Relaxed structures: TiNi6Ga

In TiNi6Ga, a fraction x of the Ga atoms was replaced by Al. Every composition used one cell of 16 atoms with 2 of these sites, and the atoms and the lattice relaxed.

TiNi6Ga (P4/mmm), relaxed in r2SCAN+rVV10:
{"group": "P4/mmm", "cell": {"a": 3.559, "c": 7.006}, "sites": [["Ga", "1b", 0, 0, 0.5], ["Ni", "1c", 0.5, 0.5, 0], ["Ni", "1d", 0.5, 0.5, 0.5], ["Ni", "4i", 0, 0.5, 0.2522], ["Ti", "1a", 0, 0, 0]]}

TiNi6Ga (P4/mmm), relaxed in HSE06:
{"group": "P4/mmm", "cell": {"a": 3.571, "c": 7.025}, "sites": [["Ga", "1b", 0, 0, 0.5], ["Ni", "1c", 0.5, 0.5, 0], ["Ni", "1d", 0.5, 0.5, 0.5], ["Ni", "4i", 0, 0.5, 0.251], ["Ti", "1a", 0, 0, 0]]}

Ti2Ni12AlGa (I4/mmm), relaxed in PBEsol:
{"group": "I4/mmm", "cell": {"a": 5.028, "c": 14.03}, "sites": [["Al", "2a", 0, 0, 0], ["Ga", "2b", 0, 0, 0.5], ["Ni", "4c", 0, 0.5, 0], ["Ni", "4d", 0, 0.5, 0.25], ["Ni", "16m", 0.2499, 0.2499, 0.1241], ["Ti", "4e", 0, 0, 0.249]]}

Ti2Ni12AlGa (I4/mmm), relaxed in r2SCAN+rVV10:
{"group": "I4/mmm", "cell": {"a": 5.031, "c": 13.996}, "sites": [["Al", "2a", 0, 0, 0], ["Ga", "2b", 0, 0, 0.5], ["Ni", "4c", 0, 0.5, 0], ["Ni", "4d", 0, 0.5, 0.25], ["Ni", "16m", 0.2499, 0.2499, 0.1237], ["Ti", "4e", 0, 0, 0.2489]]}

Ti2Ni12AlGa (I4/mmm), relaxed in HSE06:
{"group": "I4/mmm", "cell": {"a": 5.043, "c": 14.034}, "sites": [["Al", "2a", 0, 0, 0], ["Ga", "2b", 0, 0, 0.5], ["Ni", "4c", 0, 0.5, 0], ["Ni", "4d", 0, 0.5, 0.25], ["Ni", "16m", 0.2496, 0.2496, 0.1241], ["Ti", "4e", 0, 0, 0.2488]]}

TiNi6Al (P4/mmm), relaxed in r2SCAN:
{"group": "P4/mmm", "cell": {"a": 3.564, "c": 7.017}, "sites": [["Al", "1b", 0, 0, 0.5], ["Ni", "1c", 0.5, 0.5, 0], ["Ni", "1d", 0.5, 0.5, 0.5], ["Ni", "4i", 0, 0.5, 0.253], ["Ti", "1a", 0, 0, 0]]}

TiNi6Al (P4/mmm), relaxed in PBEsol:
{"group": "P4/mmm", "cell": {"a": 3.551, "c": 7.018}, "sites": [["Al", "1b", 0, 0, 0.5], ["Ni", "1c", 0.5, 0.5, 0], ["Ni", "1d", 0.5, 0.5, 0.5], ["Ni", "4i", 0, 0.5, 0.2521], ["Ti", "1a", 0, 0, 0]]}

TiNi6Al (P4/mmm), relaxed in r2SCAN+rVV10:
{"group": "P4/mmm", "cell": {"a": 3.553, "c": 6.998}, "sites": [["Al", "1b", 0, 0, 0.5], ["Ni", "1c", 0.5, 0.5, 0], ["Ni", "1d", 0.5, 0.5, 0.5], ["Ni", "4i", 0, 0.5, 0.253], ["Ti", "1a", 0, 0, 0]]}

TiNi6Al (P4/mmm), relaxed in HSE06:
{"group": "P4/mmm", "cell": {"a": 3.561, "c": 7.012}, "sites": [["Al", "1b", 0, 0, 0.5], ["Ni", "1c", 0.5, 0.5, 0], ["Ni", "1d", 0.5, 0.5, 0.5], ["Ni", "4i", 0, 0.5, 0.2525], ["Ti", "1a", 0, 0, 0]]}
